Relaxed structures: EuHBr

Films of EuHBr with (100) faces were cut to different thicknesses. Each has the bulk's composition, and bare surfaces. The in-plane lattice was held at the bulk's, and all atoms relaxed.

The (100) surface of EuHBr (P4/nmm), 4.1 Å film, spin-polarized, relaxed in PBEsol:
6
Lattice="4.0533 0 0 0 7.0704 0 0 0 15.0267" pbc="T T F"
Br 0 3.147 5.734
H 2.027 6.401 7.029
Eu 2.027 1.644 7.385
Eu 0 5.427 7.641
H 0 0.67 7.997
Br 2.027 3.923 9.292

The (100) surface of EuHBr (P4/nmm), 6.1 Å film, spin-polarized, relaxed in PBEsol:
9
Lattice="4.0533 0 0 0 7.0704 0 0 0 17.0533" pbc="T T F"
Br 0 2.566 6.394
Eu 0 5.758 6.644
H 2.027 6.879 6.59
H 0 0.043 8.527
Eu 2.027 1.461 8.527
Br 2.027 4.588 8.527
Eu 0 5.758 10.41
H 2.027 6.879 10.463
Br 0 2.566 10.659

The (100) surface of EuHBr (P4/nmm), 8.1 Å film, spin-polarized, relaxed in PBEsol:
12
Lattice="4.0533 0 0 0 7.0704 0 0 0 19.08" pbc="T T F"
Br 0 2.51 6.329
H 2.027 6.685 6.512
Eu 0 5.536 6.749
Eu 2.027 1.268 8.312
H 0 7.022 8.541
Br 2.027 4.611 8.728
Br 0 2.46 10.352
H 2.027 0.049 10.539
Eu 0 5.803 10.768
Eu 2.027 1.534 12.331
H 0 0.386 12.568
Br 2.027 4.56 12.751

The (100) surface of EuHBr (P4/nmm), 10.1 Å film, spin-polarized, relaxed in PBEsol:
15
Lattice="4.0533 0 0 0 7.0704 0 0 0 21.1067" pbc="T T F"
Br 0 2.591 6.325
H 2.027 6.772 6.549
Eu 0 5.621 6.722
Eu 2.027 1.418 8.355
H 0 0.067 8.458
Br 2.027 4.603 8.713
H 2.027 0.122 10.553
Br 0 2.32 10.553
Eu 0 6.051 10.553
Br 2.027 4.603 12.394
H 0 0.067 12.649
Eu 2.027 1.418 12.752
Eu 0 5.621 14.385
H 2.027 6.772 14.558
Br 0 2.591 14.782
